Crystal record: RuPdInGa (Pmmm)

RuPdInGa was built from RuPdZnGa (Pmmm) by replacing Zn by In.

Method
Structure relaxed by r2SCAN in our DFT code. Relaxed separately: PBEsol (our DFT code).

Computing times, on virtual CPUs of a shared AMD EPYC server
Method | k-points | One run
r2SCAN (our DFT code) | 12×9×9 | 51 s on 1 CPU
PBEsol (our DFT code) | 12×9×9 | 32 s on 1 CPU
TPSS (VASP) | 12×9×9 | not given
HSE06 (our DFT code) | 10×7×7 | 30 s on 4 CPUs
HISS (our DFT code) | 10×7×7 | 43 s on 4 CPUs
One run is the wall time to compute the 4-atom cell from scratch, at fixed geometry with those k-points, plus any analysis of its bands, orbitals and charges, which differs between methods.

The plasma energy is the unscreened one, from the bands' slopes on the Fermi surface, which was sampled on a fine grid of its own, and not on the k-mesh. It is not the plasmon's energy, which is shifted by transitions between bands. Among metals that have been measured, Drude fits to optical data mostly come within 10% of such values for simple and noble metals. They are up to about 40% lower for transition metals and their compounds, and lower still for strongly correlated ones. The mean over directions is a root mean square. The resistivity is only the part that phonons cause in a perfect, ordered crystal, by the Boltzmann equation with harmonic phonons and no thermal expansion. In tests, half of 74 compounds measured 1.1 to 2 times r2SCAN's value, or 1.2 to 2.1 times PBEsol's, in part from their defects. A quarter measured more, carbides often several times as much, and a few about a third less than was computed. The mean over directions is the inverse of the mean conductivity, and is near a polycrystal's value.

Structure
data_RuPdInGa
_symmetry_space_group_name_H-M 'Pmmm'
_symmetry_Int_Tables_number 47
_cell_length_a 3.187
_cell_length_b 4.34
_cell_length_c 4.461
_cell_angle_alpha 90
_cell_angle_beta 90
_cell_angle_gamma 90
loop_
_atom_site_label
_atom_site_fract_x
_atom_site_fract_y
_atom_site_fract_z
In1 0.5 0 0.5
Ga1 0.5 0.5 0
Ru1 0 0 0
Pd1 0 0.5 0.5

Properties
Property | Method and value
Formation energy (eV/atom) | r2SCAN gives −0.356, PBEsol gives −0.329
Volume per atom (Å³) | r2SCAN gives 15.42, PBEsol gives 15.23
Resistivity from phonons at 300 K (mean over directions), in μΩ cm | r2SCAN gives 18.10, PBEsol gives 17.72
Drude plasma energy (mean over directions), in eV | r2SCAN gives 4.91, PBEsol gives 4.88

It has no band gap in r2SCAN. It has none in HSE06 or HISS either.

Stability
At 0 K, r2SCAN finds no imaginary vibration in a supercell of 144 atoms.